Relaxed structures: Mg6SSe5

In Mg6SSe5, a fraction x of the Se atoms was replaced by Te. Every composition used one cell of 12 atoms with 5 of these sites, and the atoms and the lattice relaxed.

Mg6SSe5 (C2/m), relaxed in HSE06 (VASP):
{"group": "C2/m", "cell": {"a": 6.629, "b": 11.482, "c": 6.626, "beta": 109.45}, "sites": [["Mg", "4i", 0.2423, 0.5, 0.2536], ["Mg", "8j", 0.2445, 0.3377, 0.7467], ["S", "2d", 0, 0.5, 0.5], ["Se", "2a", 0, 0, 0], ["Se", "4g", 0, 0.333, 0], ["Se", "4h", 0, 0.1669, 0.5]]}

Mg6SSe5 (C2/m), relaxed in r2SCAN (VASP):
{"group": "C2/m", "cell": {"a": 6.639, "b": 11.499, "c": 6.637, "beta": 109.47}, "sites": [["Mg", "4i", 0.2426, 0.5, 0.2537], ["Mg", "8j", 0.2446, 0.3376, 0.7468], ["S", "2d", 0, 0.5, 0.5], ["Se", "2a", 0, 0, 0], ["Se", "4g", 0, 0.3331, 0], ["Se", "4h", 0, 0.1669, 0.5]]}

Mg6SSe5 (C2/m), relaxed in N12 (VASP):
{"group": "C2/m", "cell": {"a": 6.58, "b": 11.396, "c": 6.577, "beta": 109.47}, "sites": [["Mg", "4i", 0.2414, 0.5, 0.2538], ["Mg", "8j", 0.2437, 0.3382, 0.7459], ["S", "2d", 0, 0.5, 0.5], ["Se", "2a", 0, 0, 0], ["Se", "4g", 0, 0.3325, 0], ["Se", "4h", 0, 0.1669, 0.5]]}

Mg6STeSe4 (C2/m), relaxed in PBEsol (VASP):
{"group": "C2/m", "cell": {"a": 6.725, "b": 11.645, "c": 6.707, "beta": 109.3}, "sites": [["Mg", "4i", 0.2285, 0.5, 0.2585], ["Mg", "8j", 0.2352, 0.3301, 0.7414], ["S", "2d", 0, 0.5, 0.5], ["Se", "4g", 0, 0.3332, 0], ["Se", "4h", 0, 0.1656, 0.5], ["Te", "2a", 0, 0, 0]]}

Mg6STe3Se2 (C2/m), relaxed in PBEsol (VASP):
{"group": "C2/m", "cell": {"a": 6.939, "b": 11.999, "c": 6.875, "beta": 109.07}, "sites": [["Mg", "4i", 0.21, 0.5, 0.2477], ["Mg", "8j", 0.2286, 0.3388, 0.7501], ["S", "2d", 0, 0.5, 0.5], ["Se", "4g", 0, 0.3344, 0], ["Te", "2a", 0, 0, 0], ["Te", "4h", 0, 0.1648, 0.5]]}

Mg6STe3Se2 (C2/m), relaxed in r2SCAN (VASP):
{"group": "C2/m", "cell": {"a": 6.971, "b": 12.078, "c": 6.905, "beta": 108.97}, "sites": [["Mg", "4i", 0.2113, 0.5, 0.2489], ["Mg", "8j", 0.2284, 0.3393, 0.7506], ["S", "2d", 0, 0.5, 0.5], ["Se", "4g", 0, 0.3364, 0], ["Te", "2a", 0, 0, 0], ["Te", "4h", 0, 0.1661, 0.5]]}

Mg6STe3Se2 (C2/m), relaxed in N12 (VASP):
{"group": "C2/m", "cell": {"a": 6.902, "b": 11.937, "c": 6.835, "beta": 109.05}, "sites": [["Mg", "4i", 0.2069, 0.5, 0.2471], ["Mg", "8j", 0.2269, 0.3395, 0.7494], ["S", "2d", 0, 0.5, 0.5], ["Se", "4g", 0, 0.334, 0], ["Te", "2a", 0, 0, 0], ["Te", "4h", 0, 0.1648, 0.5]]}

Mg6STe4Se (C2), relaxed in PBEsol (VASP):
{"group": "C2", "cell": {"a": 7.03, "b": 12.153, "c": 6.979, "beta": 109.32}, "sites": [["Mg", "4c", 0.2176, 0.507, 0.2529], ["Mg", "4c", 0.22, 0.6548, 0.7459], ["Mg", "4c", 0.2414, 0.3393, 0.743], ["S", "2b", 0, 0.5023, 0.5], ["Se", "2a", 0, 0.6651, 0], ["Te", "2a", 0, 0.3299, 0], ["Te", "2a", 0, 0.9992, 0], ["Te", "2b", 0, 0.1669, 0.5], ["Te", "2b", 0, 0.8346, 0.5]]}

Mg6STe4Se (C2), relaxed in r2SCAN (VASP):
{"group": "C2", "cell": {"a": 7.067, "b": 12.237, "c": 7.014, "beta": 109.25}, "sites": [["Mg", "4c", 0.2186, 0.5072, 0.2537], ["Mg", "4c", 0.221, 0.655, 0.7485], ["Mg", "4c", 0.2396, 0.3404, 0.741], ["S", "2b", 0, 0.5029, 0.5], ["Se", "2a", 0, 0.6622, 0], ["Te", "2a", 0, 0.3312, 0], ["Te", "2a", 0, 0.9983, 0], ["Te", "2b", 0, 0.1671, 0.5], ["Te", "2b", 0, 0.833, 0.5]]}

Mg6STe5 (C2/m), relaxed in PBEsol (VASP):
{"group": "C2/m", "cell": {"a": 7.103, "b": 12.3, "c": 7.083, "beta": 109.46}, "sites": [["Mg", "4i", 0.2266, 0.5, 0.2576], ["Mg", "8j", 0.2322, 0.3465, 0.7374], ["S", "2d", 0, 0.5, 0.5], ["Te", "2a", 0, 0, 0], ["Te", "4g", 0, 0.3301, 0], ["Te", "4h", 0, 0.1671, 0.5]]}

Mg6STe5 (C2/m), relaxed in r2SCAN (VASP):
{"group": "C2/m", "cell": {"a": 7.146, "b": 12.381, "c": 7.126, "beta": 109.45}, "sites": [["Mg", "4i", 0.2275, 0.5, 0.2592], ["Mg", "8j", 0.2329, 0.3462, 0.7385], ["S", "2d", 0, 0.5, 0.5], ["Te", "2a", 0, 0, 0], ["Te", "4g", 0, 0.3321, 0], ["Te", "4h", 0, 0.1675, 0.5]]}

Mg6STe5 (C2/m), relaxed in N12 (VASP):
{"group": "C2/m", "cell": {"a": 7.065, "b": 12.236, "c": 7.044, "beta": 109.44}, "sites": [["Mg", "4i", 0.224, 0.5, 0.2557], ["Mg", "8j", 0.2298, 0.3478, 0.7354], ["S", "2d", 0, 0.5, 0.5], ["Te", "2a", 0, 0, 0], ["Te", "4g", 0, 0.329, 0], ["Te", "4h", 0, 0.1668, 0.5]]}
